Relaxed structures: Nb3SiN

One point defect at a time was put into Nb3SiN: N vacancy; B interstitial. The perfect cell has 30 atoms. Its lattice was held, and the atoms relaxed.

Nb3SiN (Cmcm), relaxed in PBEsol:
{"group": "Cmcm", "cell": {"a": 3.29, "b": 10.325, "c": 8.148}, "sites": [["N", "4a", 0, 0, 0], ["Nb", "4c", 0, 0.0576, 0.25], ["Nb", "8f", 0, 0.3643, 0.0493], ["Si", "4c", 0, 0.2518, 0.75]]}

A neutral N vacancy in Nb3SiN (Cmcm), 30-atom cell, relaxed in r2SCAN:
{"group": "C2/m", "cell": {"a": 10.398, "b": 9.947, "c": 8.175, "beta": 90.0}, "sites": [["N", "2c", 0, 0, 0.5], ["N", "4g", 0, 0.337, 0], ["N", "4h", 0, 0.331, 0.5], ["Nb", "4i", 0.0453, 0, 0.2388], ["Nb", "4i", 0.1348, 0.5, 0.5482], ["Nb", "4i", 0.14, 0.5, 0.9486], ["Nb", "8j", 0.0577, 0.3344, 0.2494], ["Nb", "8j", 0.1363, 0.1667, 0.5495], ["Nb", "8j", 0.1391, 0.1742, 0.9453], ["Si", "4i", 0.2478, 0, 0.7543], ["Si", "8j", 0.2433, 0.1637, 0.2517]]}

A neutral N vacancy in Nb3SiN (Cmcm), 30-atom cell, relaxed in PBEsol:
{"group": "C2/m", "cell": {"a": 10.325, "b": 9.871, "c": 8.148, "beta": 90.0}, "sites": [["N", "2c", 0, 0, 0.5], ["N", "4g", 0, 0.3361, 0], ["N", "4h", 0, 0.3311, 0.5], ["Nb", "4i", 0.0449, 0, 0.2389], ["Nb", "4i", 0.1334, 0.5, 0.5477], ["Nb", "4i", 0.1384, 0.5, 0.9488], ["Nb", "8j", 0.0565, 0.3343, 0.2493], ["Nb", "8j", 0.1352, 0.1667, 0.549], ["Nb", "8j", 0.1385, 0.1743, 0.946], ["Si", "4i", 0.2473, 0, 0.7543], ["Si", "8j", 0.244, 0.1636, 0.2519]]}

A neutral B interstitial in Nb3SiN (Cmcm), 30-atom cell, relaxed in r2SCAN:
31
Lattice="4.9733 5.1991 0 -4.9733 5.1991 0 0 0 8.1752" pbc="T T T"
N 1.658 5.346 0.006
N -1.622 5.211 0.051
N 4.938 5.211 0.051
Nb -3.316 3.808 0.475
Nb 0.09 3.837 0.521
Nb 3.225 3.837 0.521
Nb 1.658 6.05 2.05
Nb -0.052 0.546 2.106
Si 1.658 2.263 2.124
Si -1.593 2.66 2.104
N 1.658 3.981 2.129
Nb -1.605 5.746 2.106
Si -0.065 7.859 2.104
Nb -3.316 3.795 3.74
Nb 0.069 3.831 3.714
Nb 3.247 3.831 3.714
N -1.62 5.207 4.166
N 4.936 5.207 4.166
B 1.658 5.382 4.197
Nb -3.316 6.596 4.576
Nb -0.055 6.709 4.59
Nb 3.37 6.709 4.59
Si 0.051 2.689 6.207
Nb -1.634 4.602 6.196
Nb 1.658 4.699 6.223
Si -1.709 7.888 6.207
Si 1.658 7.874 6.19
Nb -0.023 9.801 6.196
Nb -3.316 6.602 7.829
Nb -0.039 6.7 7.804
Nb 3.354 6.7 7.804

A neutral B interstitial in Nb3SiN (Cmcm), 30-atom cell, relaxed in PBEsol:
31
Lattice="4.9355 5.1626 0 -4.9355 5.1626 0 0 0 8.1479" pbc="T T T"
N -1.612 5.167 0.049
N 4.903 5.167 0.049
N 1.645 5.32 0.015
Nb -3.29 3.786 0.469
Nb 0.099 3.836 0.514
Nb 3.191 3.836 0.514
Nb 1.645 6.018 2.041
Nb -0.052 0.519 2.101
Si 1.645 2.245 2.112
Si -1.57 2.651 2.094
N 1.645 3.97 2.128
Nb -1.594 5.681 2.101
Si -0.076 7.813 2.094
Nb -3.29 3.777 3.731
Nb 0.074 3.816 3.704
Nb 3.216 3.816 3.704
N -1.605 5.164 4.154
N 4.896 5.164 4.154
B 1.645 5.359 4.174
Nb -3.29 6.528 4.549
Nb -0.073 6.659 4.572
Nb 3.364 6.659 4.572
Si 0.071 2.668 6.189
Nb -1.621 4.563 6.174
Nb 1.645 4.702 6.202
Si -1.716 7.831 6.189
Si 1.645 7.794 6.168
Nb -0.024 9.725 6.174
Nb -3.29 6.531 7.815
Nb -0.052 6.639 7.782
Nb 3.342 6.639 7.782
